Relaxed structures: Hf3PtSe8

Biaxial strain was applied to Hf3PtSe8 in the (001) plane. Positive strain is tensile. Indices refer to the conventional cell of the ordered crystal (P1). The atoms and the rest of the lattice relaxed, so that the only stress is the imposed one.

Hf3PtSe8 (P1), relaxed in HSE06+D3 (VASP):
24
Lattice="-7.3427 -0.0306 -0.0484 -1.9145 7.1033 -0.0161 -0.7064 -2.0649 -11.3376" pbc="T T T"
Pt -1.171 -0.381 -11.315
Se -4.484 4.558 -11.191
Se -3.314 0.918 -11.1
Se -8.125 -0.129 -8.856
Se -9.1 3.432 -8.801
Hf -4.051 4.8 -8.609
Hf -3.133 1.238 -8.431
Se -4.443 -1.07 -8.29
Se -5.412 2.462 -8.24
Se -3.745 4.611 -5.945
Se -2.646 1.251 -5.846
Hf -4.042 -0.973 -5.687
Pt -4.946 2.411 -5.731
Se -6.351 0.265 -5.497
Se -7.113 3.68 -5.527
Se -4.57 2.586 -3.222
Se -5.548 6.15 -3.084
Hf -5.936 0.345 -2.868
Hf -6.875 3.866 -2.89
Se -1.833 5.196 -2.64
Se -0.892 1.636 -2.484
Se -5.526 0.499 -0.258
Se -6.553 3.832 -0.243
Hf -1.454 5.392 -0.014

Hf3PtSe8 (P1), relaxed in rev-vdW-DF2 (VASP):
24
Lattice="-7.2008 -0.0001 0.002 -1.9073 7.1026 0.0002 -0.606 -2.0645 -11.2982" pbc="T T T"
Pt -1.056 -0.435 -11.259
Se -4.437 4.502 -11.145
Se -3.2 0.927 -11.029
Se -7.842 -0.057 -8.731
Se -8.824 3.505 -8.684
Hf -3.936 4.866 -8.586
Hf -3.034 1.303 -8.35
Se -4.356 -1.038 -8.263
Se -5.328 2.491 -8.209
Se -3.621 4.607 -5.902
Se -2.452 1.242 -5.775
Hf -3.934 -0.941 -5.654
Pt -4.812 2.362 -5.679
Se -6.295 0.204 -5.466
Se -6.995 3.69 -5.474
Se -4.413 2.611 -3.133
Se -5.394 6.174 -3.031
Hf -5.802 0.379 -2.845
Hf -6.75 3.889 -2.824
Se -1.862 5.185 -2.624
Se -0.925 1.617 -2.504
Se -5.307 0.515 -0.219
Se -6.393 3.865 -0.166
Hf -8.649 5.44 0

Hf3PtSe8 (P1), relaxed in r2SCAN+D3(BJ) (VASP):
24
Lattice="-7.2099 -0.0044 -0.0026 -1.9055 7.1323 -0.0009 -0.6153 -2.0741 -11.352" pbc="T T T"
Pt -1.079 -0.379 -11.325
Se -4.387 4.577 -11.177
Se -3.236 0.936 -11.096
Se -7.889 -0.105 -8.807
Se -8.861 3.467 -8.758
Hf -3.937 4.825 -8.597
Hf -3.029 1.247 -8.427
Se -4.336 -1.069 -8.276
Se -5.302 2.485 -8.225
Se -3.611 4.649 -5.928
Se -2.534 1.258 -5.838
Hf -3.927 -0.98 -5.674
Pt -4.834 2.439 -5.704
Se -6.239 0.277 -5.471
Se -7.015 3.723 -5.482
Se -4.444 2.61 -3.183
Se -5.421 6.186 -3.054
Hf -5.809 0.366 -2.844
Hf -6.747 3.897 -2.845
Se -1.831 5.218 -2.629
Se -0.897 1.641 -2.491
Se -5.392 0.518 -0.228
Se -6.403 3.886 -0.198
Hf -1.446 5.411 -0.006

Hf3PtSe8 (P1), -1% biaxial strain in the (001) plane, relaxed in HSE06+D3 (VASP):
24
Lattice="-7.2631 -0.0327 -0.0503 -1.8915 7.0318 -0.0147 -0.7046 -2.0474 -11.3994" pbc="T T T"
Pt -1.161 -0.393 -11.377
Se -4.474 4.492 -11.234
Se -3.302 0.901 -11.145
Se -8.017 -0.129 -8.924
Se -8.979 3.403 -8.866
Hf -4.016 4.749 -8.656
Hf -3.097 1.225 -8.477
Se -4.427 -1.064 -8.319
Se -5.38 2.429 -8.268
Se -3.684 4.567 -5.992
Se -2.584 1.242 -5.895
Pt -4.894 2.377 -5.764
Hf -4.004 -0.955 -5.72
Se -6.318 0.247 -5.509
Se -7.06 3.639 -5.542
Se -4.498 2.562 -3.26
Se -5.46 6.094 -3.118
Hf -5.873 0.337 -2.88
Hf -6.8 3.828 -2.906
Se -1.84 5.139 -2.635
Se -0.907 1.615 -2.48
Se -5.428 0.493 -0.277
Se -6.46 3.794 -0.259
Hf -1.44 5.347 -0.012

Hf3PtSe8 (P1), -1% biaxial strain in the (001) plane, relaxed in rev-vdW-DF2 (VASP):
24
Lattice="-7.1287 0 0.0005 -1.8883 7.0323 0.0017 -0.6023 -2.0472 -11.3556" pbc="T T T"
Pt -1.047 -0.442 -11.315
Se -4.426 4.439 -11.186
Se -3.192 0.912 -11.069
Se -7.745 -0.053 -8.794
Se -8.714 3.478 -8.744
Hf -3.904 4.816 -8.634
Hf -3.002 1.292 -8.39
Se -4.34 -1.034 -8.29
Se -5.299 2.46 -8.232
Se -3.562 4.567 -5.947
Se -2.4 1.235 -5.819
Hf -3.895 -0.928 -5.686
Pt -4.765 2.331 -5.708
Se -6.263 0.186 -5.48
Se -6.951 3.651 -5.487
Se -4.348 2.59 -3.166
Se -5.314 6.12 -3.063
Hf -5.743 0.37 -2.862
Hf -6.681 3.852 -2.838
Se -1.868 5.127 -2.617
Se -0.936 1.596 -2.499
Se -5.224 0.517 -0.238
Se -6.306 3.833 -0.179
Hf -8.562 5.392 0.001

Hf3PtSe8 (P1), -1% biaxial strain in the (001) plane, relaxed in r2SCAN+D3(BJ) (VASP):
24
Lattice="-7.1391 -0.0043 -0.007 -1.8869 7.0594 -0.0005 -0.6163 -2.0553 -11.4138" pbc="T T T"
Pt -1.074 -0.389 -11.386
Se -4.385 4.511 -11.222
Se -3.228 0.92 -11.142
Se -7.796 -0.1 -8.878
Se -8.757 3.441 -8.825
Hf -3.91 4.774 -8.645
Hf -3 1.236 -8.474
Se -4.323 -1.062 -8.308
Se -5.277 2.451 -8.254
Se -3.559 4.606 -5.977
Se -2.481 1.25 -5.888
Hf -3.894 -0.961 -5.709
Pt -4.789 2.403 -5.738
Se -6.213 0.257 -5.487
Se -6.969 3.681 -5.499
Se -4.382 2.589 -3.221
Se -5.345 6.132 -3.09
Hf -5.753 0.36 -2.863
Hf -6.682 3.86 -2.864
Se -1.84 5.158 -2.624
Se -0.91 1.619 -2.486
Se -5.306 0.518 -0.25
Se -6.321 3.851 -0.216
Hf -8.573 5.363 -0.011

Hf3PtSe8 (P1), -2% biaxial strain in the (001) plane, relaxed in HSE06+D3 (VASP):
24
Lattice="-7.1887 -0.032 -0.0644 -1.8723 6.9607 -0.0127 -0.724 -2.0364 -11.4847" pbc="T T T"
Pt -1.174 -0.409 -11.462
Hf -2.151 3.268 -11.492
Se -4.489 4.421 -11.296
Se -3.312 0.878 -11.207
Se -7.934 -0.128 -9.03
Se -8.885 3.373 -8.966
Hf -4.002 4.695 -8.723
Hf -3.083 1.212 -8.539
Se -4.428 -1.063 -8.365
Se -5.371 2.391 -8.313
Se -3.636 4.521 -6.061
Se -2.536 1.229 -5.965
Hf -3.976 -0.942 -5.77
Pt -4.854 2.338 -5.816
Se -7.02 3.595 -5.571
Se -6.297 0.225 -5.537
Se -4.438 2.539 -3.316
Se -5.384 6.037 -3.168
Hf -5.819 0.328 -2.913
Hf -6.739 3.79 -2.937
Se -1.854 5.079 -2.628
Se -0.926 1.59 -2.474
Se -5.338 0.494 -0.314
Se -6.373 3.76 -0.291

Hf3PtSe8 (P1), -2% biaxial strain in the (001) plane, relaxed in rev-vdW-DF2 (VASP):
24
Lattice="-7.0555 0.0003 -0.0041 -1.8691 6.9613 0.0054 -0.6048 -2.0347 -11.4199" pbc="T T T"
Pt -1.045 -0.456 -11.378
Se -4.423 4.37 -11.23
Se -3.188 0.893 -11.113
Se -7.653 -0.053 -8.868
Se -8.61 3.447 -8.812
Hf -3.878 4.763 -8.683
Hf -2.975 1.278 -8.435
Se -4.327 -1.035 -8.321
Se -5.276 2.424 -8.259
Se -3.506 4.522 -5.994
Se -2.348 1.223 -5.868
Hf -3.859 -0.918 -5.722
Pt -4.719 2.293 -5.741
Se -6.234 0.165 -5.498
Se -6.904 3.608 -5.5
Se -4.282 2.567 -3.204
Se -5.236 6.064 -3.098
Hf -5.684 0.362 -2.888
Hf -6.613 3.815 -2.853
Se -1.874 5.066 -2.608
Se -0.947 1.572 -2.493
Se -5.141 0.52 -0.265
Se -6.22 3.801 -0.194
Hf -8.476 5.349 0

Hf3PtSe8 (P1), -2% biaxial strain in the (001) plane, relaxed in r2SCAN+D3(BJ) (VASP):
24
Lattice="-7.0659 -0.0039 -0.0201 -1.8677 6.9881 0.0014 -0.6327 -2.0435 -11.4917" pbc="T T T"
Pt -1.084 -0.404 -11.462
Se -4.396 4.44 -11.28
Se -3.236 0.899 -11.198
Se -7.713 -0.101 -8.973
Se -8.663 3.41 -8.917
Hf -3.894 4.718 -8.709
Hf -2.982 1.22 -8.532
Se -4.321 -1.061 -8.35
Se -5.264 2.414 -8.293
Se -2.437 1.238 -5.951
Se -3.51 4.56 -6.04
Hf -3.864 -0.95 -5.755
Pt -4.751 2.367 -5.783
Se -6.19 0.236 -5.514
Se -6.931 3.637 -5.524
Se -4.32 2.567 -3.272
Se -5.27 6.076 -3.138
Hf -5.698 0.352 -2.895
Hf -6.618 3.823 -2.891
Se -1.85 5.099 -2.617
Se -0.925 1.597 -2.48
Se -5.22 0.52 -0.285
Se -6.237 3.817 -0.244
Hf -8.487 5.319 -0.022

Hf3PtSe8 (P1), -3% biaxial strain in the (001) plane, relaxed in HSE06+D3 (VASP) (doubtful: two programs disagree under rev-vdW-DF2):
24
Lattice="-7.1154 -0.0315 -0.0973 -1.8531 6.8897 -0.0125 -0.7757 -2.0306 -11.5962" pbc="T T T"
Pt -1.22 -0.429 -11.572
Hf -2.189 3.224 -11.603
Se -4.533 4.346 -11.385
Se -3.357 0.849 -11.293
Se -7.877 -0.13 -9.182
Se -8.817 3.337 -9.116
Hf -4.011 4.642 -8.821
Hf -3.096 1.195 -8.627
Se -4.452 -1.067 -8.432
Se -5.384 2.353 -8.377
Se -3.608 4.474 -6.159
Se -2.51 1.215 -6.063
Pt -4.833 2.3 -5.888
Hf -3.966 -0.933 -5.842
Se -6.289 0.204 -5.582
Se -6.999 3.548 -5.62
Se -4.385 2.514 -3.398
Se -5.318 5.979 -3.245
Hf -5.773 0.317 -2.963
Hf -6.681 3.748 -2.991
Se -1.872 5.016 -2.622
Se -0.95 1.566 -2.466
Se -5.255 0.493 -0.372
Se -6.286 3.725 -0.346

Hf3PtSe8 (P1), -3% biaxial strain in the (001) plane, relaxed in rev-vdW-DF2 (VASP) (doubtful: two programs disagree under rev-vdW-DF2):
24
Lattice="-6.9833 0.0004 -0.026 -1.85 6.8903 0.0096 -0.6353 -2.0308 -11.5137" pbc="T T T"
Pt -1.074 -0.472 -11.465
Se -4.445 4.294 -11.302
Se -3.22 0.867 -11.181
Se -7.58 -0.059 -8.986
Se -8.527 3.408 -8.93
Hf -3.873 4.704 -8.768
Hf -2.967 1.257 -8.508
Se -4.335 -1.042 -8.374
Se -5.27 2.382 -8.302
Se -3.464 4.474 -6.071
Se -2.318 1.209 -5.946
Hf -3.835 -0.916 -5.784
Pt -4.692 2.256 -5.793
Se -6.217 0.14 -5.533
Se -6.878 3.562 -5.532
Se -4.222 2.542 -3.265
Se -5.164 6.004 -3.156
Hf -5.631 0.352 -2.938
Hf -6.549 3.774 -2.89
Se -1.884 5.002 -2.598
Se -0.961 1.547 -2.48
Se -5.068 0.524 -0.312
Se -6.133 3.771 -0.231
Hf -8.388 5.296 -0.022

Hf3PtSe8 (P1), -3% biaxial strain in the (001) plane, relaxed in r2SCAN+D3(BJ) (VASP) (doubtful: two programs disagree under rev-vdW-DF2):
24
Lattice="-6.9936 -0.0038 -0.0578 -1.8486 6.9168 0.0022 -0.6897 -2.0409 -11.6127" pbc="T T T"
Pt -1.136 -0.428 -11.582
Se -4.445 4.362 -11.376
Se -3.285 0.869 -11.292
Se -7.662 -0.107 -9.141
Se -8.601 3.372 -9.081
Hf -3.909 4.661 -8.813
Hf -2.996 1.201 -8.63
Se -4.347 -1.067 -8.423
Se -5.279 2.371 -8.364
Se -2.413 1.222 -6.058
Se -3.487 4.511 -6.144
Pt -4.732 2.326 -5.865
Hf -3.857 -0.939 -5.834
Se -6.186 0.212 -5.565
Se -6.91 3.59 -5.579
Se -4.273 2.54 -3.362
Se -5.208 6.017 -3.22
Hf -5.657 0.339 -2.952
Hf -6.564 3.78 -2.95
Se -1.87 5.035 -2.61
Se -0.951 1.571 -2.471
Se -5.138 0.519 -0.35
Se -6.153 3.781 -0.304
Hf -8.401 5.272 -0.057

Hf3PtSe8 (P1), -3% biaxial strain in the (001) plane, other dimensions held, relaxed in HSE06+D3 (VASP):
24
Lattice="-7.1163 -0.032 -0.0481 -1.8533 6.8897 -0.0137 -0.6893 -2.0067 -11.3431" pbc="T T T"
Hf -9.214 3.218 -11.399
Pt -1.129 -0.411 -11.321
Se -4.446 4.366 -11.176
Se -3.267 0.873 -11.079
Se -7.806 -0.104 -8.881
Se -8.75 3.359 -8.819
Hf -3.94 4.67 -8.624
Hf -3.035 1.22 -8.421
Se -4.387 -1.046 -8.277
Se -5.323 2.376 -8.224
Se -3.567 4.481 -5.969
Se -2.467 1.224 -5.862
Hf -3.928 -0.926 -5.693
Pt -4.792 2.307 -5.736
Se -6.255 0.207 -5.479
Se -6.962 3.558 -5.513
Se -4.361 2.521 -3.24
Se -5.301 5.983 -3.111
Hf -5.758 0.33 -2.865
Hf -6.664 3.751 -2.89
Se -1.853 5.021 -2.61
Se -0.939 1.569 -2.472
Se -5.245 0.49 -0.281
Se -6.282 3.726 -0.254

Hf3PtSe8 (P1), -3% biaxial strain in the (001) plane, other dimensions held, relaxed in rev-vdW-DF2 (VASP):
24
Lattice="-6.9847 0 0.0013 -1.8501 6.8902 0.0004 -0.5888 -2.0034 -11.2998" pbc="T T T"
Pt -1.02 -0.451 -11.262
Se -4.397 4.315 -11.13
Se -3.166 0.891 -11.009
Se -7.543 -0.033 -8.755
Se -8.492 3.429 -8.702
Hf -3.831 4.729 -8.603
Hf -2.937 1.279 -8.344
Se -4.299 -1.02 -8.25
Se -5.237 2.406 -8.179
Se -3.446 4.483 -5.921
Se -2.296 1.22 -5.788
Hf -3.819 -0.904 -5.664
Pt -4.672 2.261 -5.669
Se -6.203 0.143 -5.454
Se -6.859 3.574 -5.454
Se -4.21 2.552 -3.138
Se -5.157 6.01 -3.062
Hf -5.626 0.372 -2.862
Hf -6.543 3.783 -2.822
Se -1.874 5.011 -2.594
Se -0.959 1.552 -2.491
Se -5.056 0.519 -0.248
Se -6.129 3.775 -0.173
Hf -8.386 5.299 -0.001

Hf3PtSe8 (P1), -3% biaxial strain in the (001) plane, other dimensions held, relaxed in r2SCAN+D3(BJ) (VASP):
24
Lattice="-6.9949 -0.0042 -0.002 -1.8487 6.9168 -0.0015 -0.5962 -2.0101 -11.3495" pbc="T T T"
Pt -1.038 -0.4 -11.323
Se -4.349 4.39 -11.159
Se -3.189 0.897 -11.072
Se -7.587 -0.077 -8.826
Se -8.53 3.397 -8.77
Hf -3.831 4.692 -8.605
Hf -2.932 1.229 -8.416
Se -4.277 -1.042 -8.26
Se -5.212 2.399 -8.202
Se -3.442 4.521 -5.946
Se -2.367 1.234 -5.85
Hf -3.816 -0.928 -5.677
Pt -4.688 2.335 -5.702
Se -6.148 0.218 -5.454
Se -6.868 3.603 -5.465
Se -4.247 2.55 -3.194
Se -5.189 6.022 -3.081
Hf -5.638 0.356 -2.846
Hf -6.546 3.786 -2.845
Se -1.848 5.043 -2.6
Se -0.936 1.576 -2.478
Se -5.131 0.515 -0.251
Se -6.147 3.784 -0.208
Hf -8.398 5.271 -0.005
